Relaxed structures: La6AsPSe4

In La6AsPSe4, every As atom was replaced by Sb or Bi. Each began in the structure of La6AsPSe4, and the atoms and the lattice relaxed within its symmetry.

La6AsPSe4 (C2/m), relaxed in r2SCAN:
{"group": "C2/m", "cell": {"a": 22.505, "b": 4.315, "c": 7.492, "beta": 109.36}, "sites": [["As", "2d", 0, 0.5, 0.5], ["La", "4i", 0.0786, 0.5, 0.2405], ["La", "4i", 0.0798, 0, 0.7513], ["La", "4i", 0.2498, 0.5, 0.7493], ["P", "2a", 0, 0, 0], ["Se", "4i", 0.1663, 0, 0.4993], ["Se", "4i", 0.1674, 0.5, 0.001]]}

La6AsPSe4 (C2/m), relaxed in PBEsol:
{"group": "C2/m", "cell": {"a": 22.162, "b": 4.256, "c": 7.39, "beta": 109.39}, "sites": [["As", "2d", 0, 0.5, 0.5], ["La", "4i", 0.0792, 0.5, 0.2411], ["La", "4i", 0.0804, 0, 0.752], ["La", "4i", 0.2497, 0.5, 0.7489], ["P", "2a", 0, 0, 0], ["Se", "4i", 0.166, 0, 0.499], ["Se", "4i", 0.1673, 0.5, 0.001]]}

La6AsPSe4 (C2/m), relaxed in HSE06:
{"group": "C2/m", "cell": {"a": 22.4, "b": 4.296, "c": 7.461, "beta": 109.36}, "sites": [["As", "2d", 0, 0.5, 0.5], ["La", "4i", 0.0785, 0.5, 0.2401], ["La", "4i", 0.0797, 0, 0.7517], ["La", "4i", 0.2498, 0.5, 0.7496], ["P", "2a", 0, 0, 0], ["Se", "4i", 0.1662, 0, 0.4993], ["Se", "4i", 0.1673, 0.5, 0.001]]}

La6SbPSe4 (C2/m), relaxed in PBEsol:
{"group": "C2/m", "cell": {"a": 22.246, "b": 4.301, "c": 7.51, "beta": 109.47}, "sites": [["La", "4i", 0.0813, 0.5, 0.2328], ["La", "4i", 0.0857, 0, 0.7689], ["La", "4i", 0.2489, 0.5, 0.7458], ["P", "2a", 0, 0, 0], ["Sb", "2d", 0, 0.5, 0.5], ["Se", "4i", 0.1659, 0, 0.4979], ["Se", "4i", 0.1708, 0.5, 0.0058]]}

La6SbPSe4 (C2/m), relaxed in HSE06:
{"group": "C2/m", "cell": {"a": 22.484, "b": 4.342, "c": 7.589, "beta": 109.45}, "sites": [["La", "4i", 0.0805, 0.5, 0.2316], ["La", "4i", 0.0849, 0, 0.7691], ["La", "4i", 0.2493, 0.5, 0.7482], ["P", "2a", 0, 0, 0], ["Sb", "2d", 0, 0.5, 0.5], ["Se", "4i", 0.1666, 0, 0.4985], ["Se", "4i", 0.1704, 0.5, 0.0055]]}

La6BiPSe4 (C2/m), relaxed in PBEsol:
{"group": "C2/m", "cell": {"a": 22.257, "b": 4.311, "c": 7.552, "beta": 109.47}, "sites": [["Bi", "2d", 0, 0.5, 0.5], ["La", "4i", 0.0819, 0.5, 0.2302], ["La", "4i", 0.0874, 0, 0.7748], ["La", "4i", 0.2487, 0.5, 0.745], ["P", "2a", 0, 0, 0], ["Se", "4i", 0.1659, 0, 0.4977], ["Se", "4i", 0.1717, 0.5, 0.0072]]}

La6BiPSe4 (C2/m), relaxed in HSE06:
{"group": "C2/m", "cell": {"a": 22.495, "b": 4.351, "c": 7.633, "beta": 109.44}, "sites": [["Bi", "2d", 0, 0.5, 0.5], ["La", "4i", 0.0811, 0.5, 0.229], ["La", "4i", 0.0865, 0, 0.7748], ["La", "4i", 0.2491, 0.5, 0.7481], ["P", "2a", 0, 0, 0], ["Se", "4i", 0.1667, 0, 0.4984], ["Se", "4i", 0.1712, 0.5, 0.0067]]}

La6SbPSe4 (C2/m), held on the lattice of La6AsPSe4, relaxed in r2SCAN:
{"group": "C2/m", "cell": {"a": 22.503, "b": 4.316, "c": 7.492, "beta": 109.37}, "sites": [["La", "4i", 0.0809, 0.5, 0.2327], ["La", "4i", 0.0853, 0, 0.768], ["La", "4i", 0.249, 0.5, 0.7461], ["P", "2a", 0, 0, 0], ["Sb", "2d", 0, 0.5, 0.5], ["Se", "4i", 0.1662, 0, 0.4981], ["Se", "4i", 0.1707, 0.5, 0.0058]]}

La6SbPSe4 (C2/m), held on the lattice of La6AsPSe4, relaxed in PBEsol:
{"group": "C2/m", "cell": {"a": 22.162, "b": 4.256, "c": 7.39, "beta": 109.39}, "sites": [["La", "4i", 0.0815, 0.5, 0.2332], ["La", "4i", 0.086, 0, 0.7688], ["La", "4i", 0.2489, 0.5, 0.7448], ["P", "2a", 0, 0, 0], ["Sb", "2d", 0, 0.5, 0.5], ["Se", "4i", 0.1655, 0, 0.4976], ["Se", "4i", 0.171, 0.5, 0.0059]]}

La6SbPSe4 (C2/m), held on the lattice of La6AsPSe4, relaxed in HSE06:
{"group": "C2/m", "cell": {"a": 22.396, "b": 4.296, "c": 7.462, "beta": 109.36}, "sites": [["La", "4i", 0.0808, 0.5, 0.2323], ["La", "4i", 0.0853, 0, 0.7686], ["La", "4i", 0.2492, 0.5, 0.7468], ["P", "2a", 0, 0, 0], ["Sb", "2d", 0, 0.5, 0.5], ["Se", "4i", 0.1661, 0, 0.4982], ["Se", "4i", 0.1706, 0.5, 0.0055]]}
